Computed properties of Zr2V4Mo2Si3Ge (C2)

This crystal was derived from ZrTa2MoSi2 (Fmm2; itself made from Ta2Si by substitution) by replacing 25% of the Si by Ge in an ordered pattern, then replacing Ta by V.

We optimised the atoms and lattice with plane-wave r2SCAN in VASP, keeping the symmetry. For comparison we relaxed it with the machine-learned potential PET-OMAD-S and N12 (VASP).

Computing times, on virtual CPUs of a shared Intel Xeon server
Method | k-points | One run
r2SCAN (VASP) | 6×5×5 | 4.8 min on 8 CPUs
N12 (VASP) | 6×5×5 | 4.2 min on 12 CPUs
PET-OMAD-S | n/a | under 1 s on 1 CPU
One run is the wall time to compute the 12-atom cell from scratch, at fixed geometry with those k-points, plus any analysis of its bands, orbitals and charges, which differs between methods.

N12 is a nonseparable gradient functional of the Minnesota family, fitted to molecules and solids. The density of states is a broadened average over interpolated bands, and can be 20% or more from the value at the Fermi level itself.

data_Zr2V4Mo2Si3Ge
_symmetry_space_group_name_H-M 'C2'
_symmetry_Int_Tables_number 5
_cell_length_a 8.678
_cell_length_b 8.382
_cell_length_c 5.028
_cell_angle_alpha 90
_cell_angle_beta 90.11
_cell_angle_gamma 90
loop_
_atom_site_label
_atom_site_fract_x
_atom_site_fract_y
_atom_site_fract_z
Ge1 0 0.008 0.5
Si1 0 0.5058 0
Si2 0 0.0084 0
Si3 0 0.5087 0.5
Zr1 0.2481 0.3981 0.2508
Mo1 0.2539 0.0752 0.2447
V1 0.0869 0.7522 0.2412
V2 0.0872 0.259 0.7537

Property | Method and value
Formation energy (eV/atom) | r2SCAN gives −0.367, PET-OMAD-S gives −0.418, N12 gives −0.510
Volume per atom (Å³) | r2SCAN gives 15.24, PET-OMAD-S gives 14.92, N12 gives 15.10
Bulk modulus (GPa) | PET-OMAD-S gives 164
Density of states within 0.4 eV of E_F (states/eV per atom) | r2SCAN gives 0.88, N12 gives 1.01

It has no band gap in r2SCAN, and the states at the Fermi level are mainly V d and Mo d.

At 0 K, PET-OMAD-S finds no imaginary vibration in a supercell of 24 atoms.